Ca3Ni8Al4 (P63mc)

The starting structure is that of Ca3Cu8Sn4 (P63mc), with Cu replaced by Ni, and Sn replaced by Al.

Method
VASP relaxed the atoms and the lattice in PBE, with PBE PAW potentials (Al, Ca_pv, Ni_pv), a 520 eV cutoff, Gaussian smearing of 0.1 eV and 4×4×4 k-points along the computed cell's own vectors. The spins are collinear and spin–orbit coupling is left out, so no moment has an orbital part. An atom's moment is the part within a sphere round it, so the atoms' moments needn't add up to the cell's.

Computing times, on virtual CPUs of a shared server
Method | k-points | Work | Runs | Total CPU time
PBE (VASP) | 4×4×4 | 1 cell of 30 atoms, relaxed | 3 | 3.4 h
A total includes any relaxation, mostly from another method's geometry, and further runs for band edges, spin states, other properties or references, whose cells and meshes can differ.

The PBE formation energy is against the pure elements, each relaxed by the same method, and has no fitted corrections. In a test on known compounds, such values lay typically 0.05 eV per atom from measured enthalpies, and over 0.18 in one case of ten. It doesn't show whether the crystal is stable against other compounds.

Structure
The crystal is hexagonal, P63mc (No. 186), with a = 8.583 Å, c = 7.286 Å. These and the sites are of the conventional cell, and the computed one has 30 atoms.

Element | Site | Position | Spin moment in PBE (μB)
Al | 2b | 1/3, 2/3, 0.1449 | 0.00
Al | 6c | 0.3277, 0.1639, 0.3009 | 0.00
Ca | 6c | 0.0601, 0.5301, 0.4936 | 0.00
Ni | 6c | 0.1043, 0.2087, 0.4803 | 0.00
Ni | 2a | 0, 0, 0.2278 | 0.00
Ni | 6c | 0.1673, 0.3347, 0.1643 | 0.00
Ni | 2b | 2/3, 1/3, 0.3177 | 0.00

Results
Property | Method and value
Net spin moment of the 30-atom cell | PBE gives 0.00 μB
Formation energy | PBE gives −0.407 eV/atom
Volume | PBE gives 15.49 Å³ per atom

In PBE the state given has no atom with a moment of 0.1 μB or more, and no gap or one of under 0.1 eV. Its spins started with sizes of 1.5 μB on Ni. The crystal was relaxed from a start with parallel spins. No antiparallel start was tried, and one might keep its moments. The relaxation kept the symmetry of the atoms and their starting spins. Any distortions of under 0.02 Å were then averaged out.